MgCu2Zn3O6 (R3)

MgCu2Zn3O6 was modelled from MgZnO2 (P3m1; itself made from ZnO by substitution) by replacing 66.7% of the Mg by Cd in an ordered pattern, then replacing Cd by Cu.

Method
PBE: plane-wave DFT (VASP), gave the structure
SevenNet-l3i5: machine-learned potential, relaxed for itself

Computing times, on virtual CPUs of a shared server
Method | k-points | One run
PBE (VASP) | 7×7×7 | 3.5 min on 6 CPUs
SevenNet-l3i5 | n/a | under 1 s on 1 CPU
One run is the wall time to compute the 12-atom cell from scratch, at fixed geometry with those k-points, plus any analysis of its bands, orbitals and charges, which differs between methods.

The density of states is a broadened average over interpolated bands, and can be 20% or more from the value at the Fermi level itself. PBE often misses the gap of magnetic compounds like this one. Bulk MgCu2Zn3O6 was computed with parallel spins. At its relaxed geometry under PBE, one antiparallel start ends about 65 meV per magnetic atom higher, and no other order was tried.

Structure
The crystal is trigonal, R3 (No. 146, hexagonal axes), with a = 5.647 Å, c = 15.934 Å. Its sites are O 9b (0.0004, 0.3348, 0.0398), 3a (0, 0, 0.5406), 3a (0, 0, 0.2047), 3a (0, 0, 0.8753); Cu 3a (0, 0, 0.6684), 3a (0, 0, 1/3); Mg 3a (0, 0, 0.9995); Zn 9b (0.0001, 0.3363, 0.1660).

Properties
Property | PBE | SevenNet-l3i5
Formation energy (eV/atom) | −1.264 | −1.241
Spin moment per atom (μB) | 0.17 | n/a
Volume per atom (Å³) | 12.23 | 12.20
Bulk modulus (GPa) | n/a | 114
Density of states within 0.4 eV of E_F (states/eV per atom) | 0.45 | n/a

It has no band gap in PBE, and the states at the Fermi level are mainly Cu d and O p.

Stability
At 0 K, SevenNet-l3i5 finds no imaginary vibration at the zone centre.